Relaxed structures: Bi4SeS5

In Bi4SeS5, every Bi atom was replaced by In or Sb. Each began in the structure of Bi4SeS5, and the atoms and the lattice relaxed within its symmetry.

Bi4SeS5 (P21/m), relaxed in PBE (VASP):
{"group": "P2_1/m", "cell": {"a": 11.219, "b": 4.041, "c": 11.917, "beta": 90.32}, "sites": [["Bi", "2e", 0.0283, 0.25, 0.1541], ["Bi", "2e", 0.1731, 0.75, 0.5199], ["Bi", "2e", 0.3297, 0.75, 0.018], ["Bi", "2e", 0.4677, 0.25, 0.6524], ["S", "2e", 0.0559, 0.25, 0.6207], ["S", "2e", 0.1309, 0.25, 0.9566], ["S", "2e", 0.3113, 0.75, 0.708], ["S", "2e", 0.3702, 0.25, 0.4526], ["S", "2e", 0.4479, 0.25, 0.1201], ["Se", "2e", 0.1954, 0.75, 0.2203]]}

Bi4SeS5 (P21/m), relaxed in vdW-DF-cx (SIESTA):
{"group": "P2_1/m", "cell": {"a": 10.995, "b": 4.025, "c": 11.289, "beta": 90.48}, "sites": [["Bi", "2e", 0.0277, 0.25, 0.1684], ["Bi", "2e", 0.1741, 0.75, 0.5036], ["Bi", "2e", 0.3278, 0.75, 0.9934], ["Bi", "2e", 0.4731, 0.25, 0.6684], ["S", "2e", 0.057, 0.25, 0.6242], ["S", "2e", 0.1302, 0.25, 0.9513], ["S", "2e", 0.3062, 0.75, 0.7198], ["S", "2e", 0.37, 0.25, 0.4511], ["S", "2e", 0.4419, 0.25, 0.1217], ["Se", "2e", 0.2049, 0.75, 0.2251]]}

Sb4SeS5 (P21/m), relaxed in PBEsol (our DFT code):
{"group": "P2_1/m", "cell": {"a": 10.936, "b": 3.853, "c": 11.431, "beta": 90.54}, "sites": [["S", "2e", 0.0595, 0.25, 0.6248], ["S", "2e", 0.1278, 0.25, 0.9564], ["S", "2e", 0.3117, 0.75, 0.7077], ["S", "2e", 0.3727, 0.25, 0.4523], ["S", "2e", 0.4457, 0.25, 0.1227], ["Sb", "2e", 0.0292, 0.25, 0.152], ["Sb", "2e", 0.174, 0.75, 0.5263], ["Sb", "2e", 0.3291, 0.75, 0.023], ["Sb", "2e", 0.469, 0.25, 0.6505], ["Se", "2e", 0.197, 0.75, 0.2204]]}

Sb4SeS5 (P21/m), relaxed in PBE (VASP):
{"group": "P2_1/m", "cell": {"a": 11.225, "b": 3.896, "c": 12.308, "beta": 90.41}, "sites": [["S", "2e", 0.0595, 0.25, 0.6216], ["S", "2e", 0.1272, 0.25, 0.9607], ["S", "2e", 0.3138, 0.75, 0.6958], ["S", "2e", 0.3745, 0.25, 0.455], ["S", "2e", 0.4481, 0.25, 0.1217], ["Sb", "2e", 0.0292, 0.25, 0.1405], ["Sb", "2e", 0.1722, 0.75, 0.5328], ["Sb", "2e", 0.3315, 0.75, 0.0346], ["Sb", "2e", 0.4668, 0.25, 0.6385], ["Se", "2e", 0.1915, 0.75, 0.2117]]}

Sb4SeS5 (P21/m), relaxed in vdW-DF-cx (SIESTA):
{"group": "P2_1/m", "cell": {"a": 10.921, "b": 3.91, "c": 11.262, "beta": 90.59}, "sites": [["S", "2e", 0.0585, 0.25, 0.6254], ["S", "2e", 0.129, 0.25, 0.9525], ["S", "2e", 0.307, 0.75, 0.7134], ["S", "2e", 0.3708, 0.25, 0.4497], ["S", "2e", 0.444, 0.25, 0.1225], ["Sb", "2e", 0.0313, 0.25, 0.158], ["Sb", "2e", 0.1724, 0.75, 0.5167], ["Sb", "2e", 0.3298, 0.75, 0.0094], ["Sb", "2e", 0.4677, 0.25, 0.6569], ["Se", "2e", 0.2029, 0.75, 0.2224]]}
